Relaxed structures: RuSi

In RuSi, one Ru atom in 16 was replaced by Ca or Sc. All runs used one cell of 32 atoms, in which the atoms and the lattice relaxed.

RuSi (Pm-3m), relaxed in HSEsol:
{"group": "Pm-3m", "cell": {"a": 2.887}, "sites": [["Ru", "1a", 0, 0, 0], ["Si", "1b", 0.5, 0.5, 0.5]]}

Ca substituting for Ru in RuSi (Pm-3m), 1 in 16, relaxed in r2SCAN:
{"group": "Fm-3m", "cell": {"a": 11.786}, "sites": [["Ca", "4a", 0, 0, 0], ["Ru", "4b", 0, 0, 0.5], ["Ru", "8c", 0.25, 0.25, 0.25], ["Ru", "24d", 0, 0.25, 0.25], ["Ru", "24e", 0, 0, 0.2513], ["Si", "32f", 0.1224, 0.1224, 0.3776], ["Si", "32f", 0.1318, 0.1318, 0.1318]]}

Ca substituting for Ru in RuSi (Pm-3m), 1 in 16, relaxed in PBEsol:
{"group": "Fm-3m", "cell": {"a": 11.759}, "sites": [["Ca", "4a", 0, 0, 0], ["Ru", "4b", 0, 0, 0.5], ["Ru", "8c", 0.25, 0.25, 0.25], ["Ru", "24d", 0, 0.25, 0.25], ["Ru", "24e", 0, 0, 0.2508], ["Si", "32f", 0.1228, 0.1228, 0.3772], ["Si", "32f", 0.1312, 0.1312, 0.1312]]}

Ca substituting for Ru in RuSi (Pm-3m), 1 in 16, relaxed in HSE06:
{"group": "Fm-3m", "cell": {"a": 11.736}, "sites": [["Ca", "4a", 0, 0, 0], ["Ru", "4b", 0, 0, 0.5], ["Ru", "8c", 0.25, 0.25, 0.25], ["Ru", "24d", 0, 0.25, 0.25], ["Ru", "24e", 0, 0, 0.2517], ["Si", "32f", 0.1222, 0.1222, 0.3778], ["Si", "32f", 0.1317, 0.1317, 0.1317]]}

Ca substituting for Ru in RuSi (Pm-3m), 1 in 16, relaxed in HSEsol:
{"group": "Fm-3m", "cell": {"a": 11.669}, "sites": [["Ca", "4a", 0, 0, 0], ["Ru", "4b", 0, 0, 0.5], ["Ru", "8c", 0.25, 0.25, 0.25], ["Ru", "24d", 0, 0.25, 0.25], ["Ru", "24e", 0, 0, 0.2515], ["Si", "32f", 0.1224, 0.1224, 0.3776], ["Si", "32f", 0.1314, 0.1314, 0.1314]]}

Sc substituting for Ru in RuSi (Pm-3m), 1 in 16, relaxed in r2SCAN:
{"group": "Fm-3m", "cell": {"a": 11.746}, "sites": [["Ru", "4b", 0, 0, 0.5], ["Ru", "8c", 0.25, 0.25, 0.25], ["Ru", "24d", 0, 0.25, 0.25], ["Ru", "24e", 0, 0, 0.2492], ["Sc", "4a", 0, 0, 0], ["Si", "32f", 0.1232, 0.1232, 0.3768], ["Si", "32f", 0.1301, 0.1301, 0.1301]]}

Sc substituting for Ru in RuSi (Pm-3m), 1 in 16, relaxed in PBEsol:
{"group": "Fm-3m", "cell": {"a": 11.724}, "sites": [["Ru", "4b", 0, 0, 0.5], ["Ru", "8c", 0.25, 0.25, 0.25], ["Ru", "24d", 0, 0.25, 0.25], ["Ru", "24e", 0, 0, 0.2491], ["Sc", "4a", 0, 0, 0], ["Si", "32f", 0.1234, 0.1234, 0.3766], ["Si", "32f", 0.1296, 0.1296, 0.1296]]}

Sc substituting for Ru in RuSi (Pm-3m), 1 in 16, relaxed in HSE06:
{"group": "Fm-3m", "cell": {"a": 11.699}, "sites": [["Ru", "4b", 0, 0, 0.5], ["Ru", "8c", 0.25, 0.25, 0.25], ["Ru", "24d", 0, 0.25, 0.25], ["Ru", "24e", 0, 0, 0.249], ["Sc", "4a", 0, 0, 0], ["Si", "32f", 0.123, 0.123, 0.377], ["Si", "32f", 0.1304, 0.1304, 0.1304]]}

Sc substituting for Ru in RuSi (Pm-3m), 1 in 16, relaxed in HSEsol:
{"group": "Fm-3m", "cell": {"a": 11.636}, "sites": [["Ru", "4b", 0, 0, 0.5], ["Ru", "8c", 0.25, 0.25, 0.25], ["Ru", "24d", 0, 0.25, 0.25], ["Ru", "24e", 0, 0, 0.2491], ["Sc", "4a", 0, 0, 0], ["Si", "32f", 0.1231, 0.1231, 0.3769], ["Si", "32f", 0.1302, 0.1302, 0.1302]]}
